Ca2PdAu (P21/m)

The starting structure is a calculated one from the Alexandria database (agm005611337).

How was it computed?
We optimised the atoms and lattice with plane-wave r2SCAN in our DFT code, keeping the symmetry. For comparison we relaxed it with PBEsol (our DFT code) and the machine-learned potential SevenNet-0.

Computing times, on virtual CPUs of a shared AMD EPYC server
Method | k-points | One run
r2SCAN (our DFT code) | 7×8×5 | 1.9 min on 1 CPU
r2SCAN (VASP) | 7×8×5 | not given
PBEsol (our DFT code) | 7×8×5 | 64 s on 1 CPU
MS0 (VASP) | 7×8×5 | not given
r2SCAN+SOC (our DFT code) | 7×8×5 | 91 s on 4 CPUs
HSE06 (our DFT code) | 7×8×5 | 62 s on 8 CPUs
SevenNet-0 | n/a | under 1 s on 1 CPU
One run is the wall time to compute the 8-atom cell from scratch, at fixed geometry with those k-points, plus any analysis of its bands, orbitals and charges, which differs between methods.

The density of states is a broadened average over interpolated bands, and can be 20% or more from the value at the Fermi level itself.

Where are the atoms?
The crystal is monoclinic (P21/m). Its primitive cell in POSCAR format:
Ca2PdAu
1.0
5.805 0 0.0079
0 4.4806 0
-2.7282 0 7.4478
Ca Pd Au
4 2 2
Direct
0.2161 0.75 0.4312
0.7839 0.25 0.5688
0.2228 0.75 0.9285
0.7772 0.25 0.0715
0.6532 0.75 0.2888
0.3468 0.25 0.7112
0.6579 0.75 0.7884
0.3421 0.25 0.2116

What is known of its stability?
At 0 K, PBEsol finds no imaginary vibration at the zone centre.

What does the calculation predict?
Property | Method and value
Formation energy (eV/atom) | r2SCAN gives −0.789, PBEsol gives −0.716, SevenNet-0 gives −0.777
Volume per atom (Å³) | r2SCAN gives 24.23, PBEsol gives 23.50, SevenNet-0 gives 25.02
Bulk modulus (GPa) | PBEsol gives 54, SevenNet-0 gives 47
Density of states at E_F (states/eV per atom) | r2SCAN gives 0.35, PBEsol gives 0.37
Highest phonon at Γ (cm⁻¹) | PBEsol gives 207, SevenNet-0 gives 169

It has no band gap in r2SCAN. It has none in HSE06 either.